Crystal record: EuAuSn2 (Cmcm)

The starting structure is that of LaRhSn2 (Cmcm), with La replaced by Eu, and Rh replaced by Au.

VASP relaxed the atoms and the lattice in PBE+U, with PBE PAW potentials (Sn_d, Eu, Au), a 520 eV cutoff, Gaussian smearing of 0.1 eV, U = 6 eV on Eu f and 6×6×3 k-points along the computed cell's own vectors. The spins are collinear and spin–orbit coupling is left out, so no moment has an orbital part. An atom's moment is the part within a sphere round it, so the atoms' moments needn't add up to the cell's. In a test, a search of spin orders like the one below ended with antiparallel spins for three in four known antiferromagnets, and with parallel ones for seven in eight ferromagnets.

Computing times, on virtual CPUs of a shared Intel Xeon server
Method | k-points | Work | Runs | Total CPU time
PBE+U (VASP) | 6×6×3 | 1 cell of 16 atoms, relaxed | 7 | 43 h
A total includes any relaxation, mostly from another method's geometry, and further runs for band edges, spin states, other properties or references, whose cells and meshes can differ.

The PBE+U formation energy is against the pure elements, each relaxed by the same method, and has no fitted corrections. In a test on known compounds, such values lay typically 0.05 eV per atom from measured enthalpies, and over 0.18 in one case of ten. It doesn't show whether the crystal is stable against other compounds.

The crystal is orthorhombic (Cmcm). Its 16-atom cell in extended XYZ format, in Å:
16
Lattice="2.3929 -9.2662 0 2.3929 9.2662 0 0 0 9.8534" pbc="T T T"
Sn 2.393 1.648 2.463
Sn 2.393 1.215 7.39
Sn 2.393 -1.648 7.39
Sn 2.393 -1.215 2.463
Sn 2.393 5.602 8.914
Sn 2.393 -5.602 0.939
Sn 2.393 -5.602 3.987
Sn 2.393 5.602 5.866
Eu 0 0 0
Eu 0 0 4.927
Eu 2.393 -5.659 7.39
Eu 2.393 5.659 2.463
Au 2.393 -2.686 0.144
Au 2.393 2.686 5.07
Au 2.393 -2.686 4.783
Au 2.393 2.686 9.71

Spin moments in μB, in the same order of atoms:
PBE+U: 0.00 −0.01 0.00 −0.01 0.00 0.00 0.00 0.00 6.75 6.75 −6.74 −6.74 0.00 0.00 0.00 0.00

Property | Method and value
Net spin moment of the 16-atom cell | PBE+U gives 0.00 μB
Formation energy | PBE+U gives −0.554 eV/atom
Volume | PBE+U gives 27.31 Å³ per atom

In PBE+U the state given has antiparallel spins that cancel, and no gap or one of under 0.1 eV. Its spins started with sizes of 7 μB on Eu. The crystal was first relaxed from a start with parallel spins, and two other patterns of signs were then tried at that geometry. The lower lay 2 meV per atom of Eu below the first state, so it was relaxed in its turn and is the one given. The first had parallel spins, with a net moment of 28.37 μB for this cell. So small a difference leaves the true order open. The relaxation kept the symmetry of the atoms and their starting spins. Any distortions of under 0.02 Å were then averaged out.